Relaxed structures: ZrSiO4

Films of ZrSiO4 with (110) faces were cut to different thicknesses. Each has the bulk's composition, and bare surfaces. The in-plane lattice was held at the bulk's, and all atoms relaxed.

The (110) surface of ZrSiO4 (I41/amd), 4.6 Å film, relaxed in LDA (VASP):
12
Lattice="5.5186 0.0002 0 -2.3047 5.0143 0 0 0 17.0403" pbc="T T F"
O 1.234 0.755 6.423
O 1.98 4.259 6.423
Si 0 0 7.188
Zr 1.607 2.507 7.455
O -0.273 1.376 8.125
O 3.487 3.639 8.125
O 2.487 1.376 8.915
O 0.727 3.639 8.915
Zr -1.152 2.507 9.586
Si 2.759 0 9.852
O 3.994 0.755 10.617
O -0.78 4.259 10.617

The (110) surface of ZrSiO4 (I41/amd), 7.0 Å film, relaxed in LDA (VASP):
18
Lattice="5.5186 0.0002 0 -2.3047 5.0143 0 0 0 19.3635" pbc="T T F"
O 1.224 0.767 6.431
O 1.99 4.248 6.431
Si 0 0 7.218
Zr 1.607 2.507 7.447
O -0.271 1.351 8.17
O 3.485 3.664 8.17
O 2.604 1.38 8.838
O 0.61 3.635 8.838
Si 2.759 0 9.682
Zr -1.152 2.507 9.682
O 4.078 0.435 10.525
O -0.864 4.579 10.525
O 0.266 2.19 11.194
O 2.948 2.825 11.194
Zr 0 0 11.917
Si 1.607 2.507 12.145
O 1.421 1.075 12.933
O 1.793 3.939 12.933

The (110) surface of ZrSiO4 (I41/amd), 9.3 Å film, relaxed in LDA (VASP):
24
Lattice="5.5186 0.0002 0 -2.3047 5.0143 0 0 0 21.6866" pbc="T T F"
O 1.227 0.767 6.431
O 1.987 4.247 6.431
Si 0 0 7.214
Zr 1.607 2.507 7.449
O -0.278 1.352 8.16
O 3.492 3.662 8.16
O 2.603 1.383 8.848
O 0.611 3.632 8.848
Si 2.759 0 9.7
Zr -1.152 2.507 9.671
O 4.056 0.449 10.559
O -0.842 4.566 10.559
O 0.311 2.058 11.128
O 2.903 2.956 11.128
Zr 0 0 12.016
Si 1.607 2.507 11.987
O 1.764 1.124 12.839
O 1.45 3.89 12.839
O 4.644 1.155 13.526
O -1.43 3.86 13.526
Zr 2.759 0 14.237
Si -1.152 2.507 14.473
O 3.14 1.74 15.255
O 0.074 3.275 15.255
